Relaxed structures: RbMnO4

Films of RbMnO4 with (001) faces were cut to different thicknesses. Each has the bulk's composition, and bare surfaces. The in-plane lattice was held at the bulk's, and all atoms relaxed.

The (001) surface of RbMnO4 (Pnma), 3.8 Å film, relaxed in HSE06:
12
Lattice="9.6267 0 0 0 5.8902 0 0 0 16.2152" pbc="T T F"
O 4.061 1.473 6.781
O 6.646 1.473 6.791
O 0.533 0.165 7.627
O 0.533 2.78 7.627
Mn 5.35 1.473 7.686
Rb 2.94 4.418 8.106
Rb 7.754 4.418 8.109
Mn 0.537 1.473 8.53
O 5.347 0.165 8.588
O 5.347 2.78 8.588
O 1.832 1.473 9.424
O 8.874 1.473 9.434

The (001) surface of RbMnO4 (Pnma), 3.8 Å film, relaxed in PBEsol:
12
Lattice="9.4936 0 0 0 5.677 0 0 0 16.2152" pbc="T T F"
O 3.973 1.419 6.884
O 6.596 1.419 6.908
O 0.521 0.098 7.496
O 0.521 2.74 7.496
Mn 5.276 1.419 7.807
Rb 2.899 4.258 8.092
Rb 7.646 4.258 8.123
Mn 0.529 1.419 8.408
O 5.268 0.098 8.719
O 5.268 2.74 8.719
O 1.849 1.419 9.307
O 8.72 1.419 9.332

The (001) surface of RbMnO4 (Pnma), 3.8 Å film, relaxed in r2SCAN:
12
Lattice="9.5316 0 0 0 5.647 0 0 0 16.2152" pbc="T T F"
O 4.002 1.412 6.937
O 6.618 1.412 6.974
O 0.519 0.097 7.441
O 0.519 2.726 7.441
Mn 5.297 1.412 7.864
Rb 2.911 4.235 8.073
Rb 7.677 4.235 8.142
Mn 0.531 1.412 8.351
O 5.285 0.097 8.774
O 5.285 2.726 8.774
O 1.852 1.412 9.241
O 8.768 1.412 9.278

The (001) surface of RbMnO4 (Pnma), 7.6 Å film, relaxed in HSE06:
24
Lattice="9.6267 0 0 0 5.8902 0 0 0 20.0255" pbc="T T F"
O 6.676 1.473 6.565
O 4.112 1.473 6.847
O 0.722 0.176 7.542
O 0.722 2.769 7.542
Mn 5.485 1.473 7.598
Rb 7.896 4.418 7.634
Mn 0.624 1.473 8.438
O 5.589 0.174 8.514
O 5.589 2.771 8.514
Rb 3.053 4.418 8.824
O 8.865 1.473 9.199
O 1.817 1.473 9.481
O 7.81 4.418 10.544
O 0.762 4.418 10.827
Rb 6.573 1.473 11.201
O 4.038 3.119 11.511
O 4.038 5.716 11.511
Mn 9.003 4.418 11.587
Rb 1.73 1.473 12.391
Mn 4.141 4.418 12.428
O 8.905 3.121 12.483
O 8.905 5.715 12.483
O 5.514 4.418 13.179
O 2.95 4.418 13.46

The (001) surface of RbMnO4 (Pnma), 7.6 Å film, relaxed in PBEsol:
24
Lattice="9.4936 0 0 0 5.677 0 0 0 20.0255" pbc="T T F"
O 6.542 1.419 6.619
O 3.952 1.419 7.024
O 0.724 0.107 7.52
O 0.724 2.732 7.52
Mn 5.382 1.419 7.717
Rb 7.773 4.258 7.655
Mn 0.594 1.419 8.424
O 5.528 0.108 8.639
O 5.528 2.731 8.639
Rb 2.988 4.258 8.813
O 8.656 1.419 9.144
O 1.767 1.419 9.517
O 7.726 4.258 10.509
O 0.838 4.258 10.882
Rb 6.505 1.419 11.213
O 3.966 2.946 11.387
O 3.966 5.569 11.387
Mn 8.9 4.258 11.601
Mn 4.112 4.258 12.308
Rb 1.721 1.419 12.371
O 8.77 2.945 12.506
O 8.77 5.57 12.506
O 5.541 4.258 13.001
O 2.952 4.258 13.407

The (001) surface of RbMnO4 (Pnma), 7.6 Å film, relaxed in r2SCAN:
24
Lattice="9.5316 0 0 0 5.647 0 0 0 20.0255" pbc="T T F"
O 6.52 1.412 6.642
O 3.946 1.412 7.117
O 0.726 0.106 7.524
O 0.726 2.718 7.524
Rb 7.798 4.235 7.625
Mn 5.392 1.412 7.768
Mn 0.594 1.412 8.427
O 5.563 0.106 8.68
O 5.563 2.718 8.68
Rb 2.995 4.235 8.771
O 8.696 1.412 9.142
O 1.763 1.412 9.516
O 7.769 4.235 10.509
O 0.835 4.235 10.884
Rb 6.536 1.412 11.255
O 3.969 2.929 11.345
O 3.969 5.541 11.345
Mn 8.937 4.235 11.598
Mn 4.14 4.235 12.258
Rb 1.734 1.412 12.4
O 8.806 2.929 12.502
O 8.806 5.541 12.502
O 5.585 4.235 12.909
O 3.012 4.235 13.383

The (001) surface of RbMnO4 (Pnma), 11.4 Å film, relaxed in HSE06:
36
Lattice="9.6267 0 0 0 5.8902 0 0 0 23.8358" pbc="T T F"
O 6.6 1.473 6.499
O 4.042 1.473 6.841
Rb 7.854 4.418 7.534
O 0.695 0.174 7.575
Mn 5.434 1.473 7.56
O 0.695 2.771 7.575
O 5.556 0.173 8.471
Mn 0.553 1.473 8.468
O 5.556 2.772 8.471
Rb 2.994 4.418 8.745
O 8.757 1.473 9.155
O 1.689 1.473 9.567
O 7.863 4.418 10.426
O 0.787 4.418 10.865
Rb 6.544 1.473 11.194
O 4.015 3.128 11.397
O 4.015 5.707 11.397
Mn 8.989 4.418 11.534
Mn 4.176 4.418 12.302
O 8.828 3.128 12.438
O 8.828 5.707 12.438
Rb 1.73 1.473 12.642
O 5.601 4.418 12.971
O 3.049 4.418 13.409
O 6.502 1.473 14.268
O 3.944 1.473 14.681
Rb 7.808 4.418 15.09
O 0.743 0.173 15.365
Mn 5.367 1.473 15.368
O 0.743 2.772 15.365
O 5.508 0.174 16.261
Mn 0.62 1.473 16.276
O 5.508 2.771 16.261
Rb 3.041 4.418 16.302
O 8.855 1.473 16.995
O 1.787 1.473 17.337

The (001) surface of RbMnO4 (Pnma), 11.4 Å film, relaxed in PBEsol:
36
Lattice="9.4936 0 0 0 5.677 0 0 0 23.8358" pbc="T T F"
O 6.449 1.419 6.579
O 3.874 1.419 7.072
O 0.7 0.106 7.572
O 0.7 2.733 7.572
Rb 7.731 4.258 7.577
Mn 5.327 1.419 7.717
Mn 0.526 1.419 8.471
O 5.501 0.107 8.631
O 5.501 2.732 8.631
Rb 2.943 4.258 8.801
O 8.551 1.419 9.111
O 1.636 1.419 9.624
O 7.828 4.258 10.406
O 0.9 4.258 10.973
Rb 6.487 1.419 11.22
O 3.963 2.953 11.349
O 3.963 5.563 11.349
Mn 8.916 4.258 11.579
Mn 4.169 4.258 12.257
O 8.71 2.953 12.486
O 8.71 5.563 12.486
Rb 1.74 1.419 12.615
O 5.647 4.258 12.863
O 3.081 4.258 13.429
O 6.383 1.419 14.212
O 3.804 1.419 14.724
Rb 7.689 4.258 15.035
O 0.754 0.107 15.205
O 0.754 2.732 15.205
Mn 5.272 1.419 15.365
Mn 0.58 1.419 16.119
O 5.447 0.106 16.263
O 5.447 2.733 16.263
Rb 2.984 4.258 16.259
O 8.621 1.419 16.764
O 1.702 1.419 17.257

The (001) surface of RbMnO4 (Pnma), 11.4 Å film, relaxed in r2SCAN:
36
Lattice="9.5316 0 0 0 5.647 0 0 0 23.8358" pbc="T T F"
O 6.427 1.412 6.601
O 3.87 1.412 7.163
Rb 7.759 4.235 7.549
O 0.707 0.105 7.56
O 0.707 2.719 7.56
Mn 5.338 1.412 7.764
Mn 0.537 1.412 8.458
O 5.537 0.105 8.67
O 5.537 2.719 8.67
Rb 2.959 4.235 8.789
O 8.606 1.412 9.102
O 1.651 1.412 9.601
O 7.859 4.235 10.412
O 0.891 4.235 10.964
Rb 6.522 1.412 11.244
O 3.982 2.936 11.356
O 3.982 5.535 11.356
Mn 8.951 4.235 11.573
Mn 4.185 4.235 12.262
O 8.748 2.936 12.48
O 8.748 5.535 12.48
Rb 1.756 1.412 12.592
O 5.657 4.235 12.872
O 3.093 4.235 13.424
O 6.416 1.412 14.234
O 3.84 1.412 14.734
Rb 7.725 4.235 15.047
O 0.771 0.105 15.166
O 0.771 2.719 15.166
Mn 5.303 1.412 15.377
Mn 0.572 1.412 16.072
O 5.473 0.105 16.275
O 5.473 2.719 16.275
Rb 2.993 4.235 16.286
O 8.636 1.412 16.673
O 1.661 1.412 17.235
